Ti2ZnSn (I-4m2)

This crystal was derived from Ti2AlSn (I-4m2) by replacing Al by Zn.

How was it computed?
r2SCAN: meta-GGA DFT (our DFT code), gave the structure
HSE06: hybrid DFT (our DFT code), relaxed for itself

Computing times, on virtual CPUs of a shared Intel Xeon server
Method | k-points | One run
r2SCAN (our DFT code) | 10×10×10 | 1.8 min on 1 CPU
rSCAN (GPAW) | 10×10×10 | not given
HSE06 (our DFT code) | 8×8×8 | 75 s on 4 CPUs
One run is the wall time to compute the 4-atom cell from scratch, at fixed geometry with those k-points, plus any analysis of its bands, orbitals and charges, which differs between methods.

The plasma energy is the unscreened one, from the bands' slopes on the Fermi surface, which was sampled on a fine grid of its own, and not on the k-mesh. It is not the plasmon's energy, which is shifted by transitions between bands. Among metals that have been measured, Drude fits to optical data mostly come within 10% of such values for simple and noble metals. They are up to about 40% lower for transition metals and their compounds, and lower still for strongly correlated ones. The mean over directions is a root mean square. The resistivity is only the part that phonons cause in a perfect, ordered crystal, by the Boltzmann equation with harmonic phonons and no thermal expansion. In tests, half of 74 compounds measured 1.1 to 2 times r2SCAN's value, or 1.2 to 2.1 times PBEsol's, in part from their defects. A quarter measured more, carbides often several times as much, and a few about a third less than was computed. The mean over directions is the inverse of the mean conductivity, and is near a polycrystal's value. HSE06 tends to make a metal's bands too wide and its moments too large, so a GGA is often nearer to measurement.

Where are the atoms?
{"space_group": "I-4m2 (No. 119)", "abc_angstrom": [3.937, 3.937, 8.977], "angles": [90, 90, 90], "sites": [["Zn", "2b", 0, 0, 0.5], ["Ti", "2a", 0, 0, 0], ["Ti", "2d", 0.5, 0, 0.25], ["Sn", "2c", 0, 0.5, 0.25]]}

What does the calculation predict?
Method | Formation energy (eV/atom) | Volume per atom (Å³) | Resistivity from phonons at 300 K (mean over directions), in μΩ cm | Drude plasma energy (mean over directions), in eV
r2SCAN | −0.255 | 17.40 | 55.1 | 2.21
HSE06 | −0.240 | 17.36 | n/a | n/a

It has no band gap in r2SCAN, and the states at the Fermi level are mainly Ti d. It has none in HSE06 either.

What is known of its stability?
At 0 K, r2SCAN finds no imaginary vibration in a supercell of 256 atoms.